NaKSeO4 (I-4)

NaKSeO4 was built from NaLiSeO4 (I-4) by replacing Li by K.

How was it computed?
HSE06: hybrid DFT (VASP), gave the structure
r2SCAN: meta-GGA DFT (VASP), relaxed for itself
SevenNet-0: machine-learned potential, relaxed for itself
MS-B86bl: meta-GGA DFT (VASP), relaxed for itself

Computing times, on virtual CPUs of a shared AMD EPYC server
Method | k-points | One run
HSE06 (VASP) | 4×4×4 | 5.4 min on 16 CPUs
r2SCAN (VASP) | 6×6×6 | 2.4 min on 1 CPU
MS-B86bl (VASP) | 6×6×6 | 2.6 min on 1 CPU
DSH (VASP) | 4×4×4 | 5.8 min on 12 CPUs
HSE06+BSE (VASP) | 6×6×6 | 28 min on 16 CPUs
SevenNet-0 | n/a | under 1 s on 1 CPU
One run is the wall time to compute the 7-atom cell from scratch, at fixed geometry with those k-points, plus any analysis of its bands, orbitals and charges, which differs between methods. One run of DSH (VASP) leaves out the run for its permittivity. Semilocal runs correct the energies, forces and stresses of HSE06 (VASP) for a coarse k-mesh, and a single run's time leaves them out. The time of a method with +BSE in its name includes its semilocal bands and screening, but not the run whose gap it borrows.

MS-B86bl is a meta-GGA “made simple”, meant for molecules on metals. MS-B86bl typically makes a semiconductor's gap 0.8 eV too narrow.

Where are the atoms?
The crystal is tetragonal (I-4). Its primitive cell in extended XYZ format, in Å:
7
Lattice="-2.959 2.959 4.1539 2.959 -2.959 4.1539 2.959 2.959 -4.1539" pbc="T T T"
K 0 0 4.154
O 2.198 -1.119 3.009
O 1.84 0.761 1.145
O 3.72 1.119 3.009
O 4.078 -0.761 1.145
Na 0 0 0
Se 2.959 0 2.077

K has 4 O at 2.72 Å; Na has 4 O at 2.30 Å; Se has 4 O at 1.64 Å.

What is known of its stability?
At 0 K, PBEsol in the program VASP finds it unstable, with imaginary vibration at the zone centre (down to 26i cm⁻¹).

What does the calculation predict?
Property | HSE06 | r2SCAN | SevenNet-0 | MS-B86bl
Band gap (eV) | 5.85 | 4.63 | n/a | 4.37
Formation energy (eV/atom) | −1.419 | −1.493 | −1.393 | −1.325
Volume per atom (Å³) | 20.78 | 20.35 | 21.26 | 22.17
Bulk modulus (GPa) | n/a | n/a | 23 | n/a
Harmonic-mean electron mass (m_e) | n/a | 0.632 | n/a | 0.723
Shear modulus (GPa) | n/a | n/a | 7 | n/a

In HSE06 the gap is nearly direct; the valence edge is mainly O p. The hybrid DSH in the program VASP disagrees on the band gap, giving 9.50 eV. Excitons were added by the Bethe-Salpeter equation (HSE06+BSE, in VASP), on PBEsol bands moved rigidly to the gap of HSE06. In tests, such excitons' binding energies lay up to 35% above those of published calculations. The ions are held still. In a polar crystal their screening weakens the real binding, at times severalfold if it is well under 1 eV. The equation's k-mesh and limited bands can put its refractive index 5% off, or 10% near the absorption edge. HSE06's gap is often 1 to 3 eV too narrow in a wide-gap crystal, and about 1 eV in a thin film, which puts the excitons too low by as much, and an index up to 15% too high. In HSE06+BSE, the lowest direct exciton's binding energy is 3.01 eV, the lowest bright exciton's energy is 4.46 eV and the mean refractive index at 589 nm is 1.54. The binding energy counts from the smallest direct gap, and that exciton is dark or weak.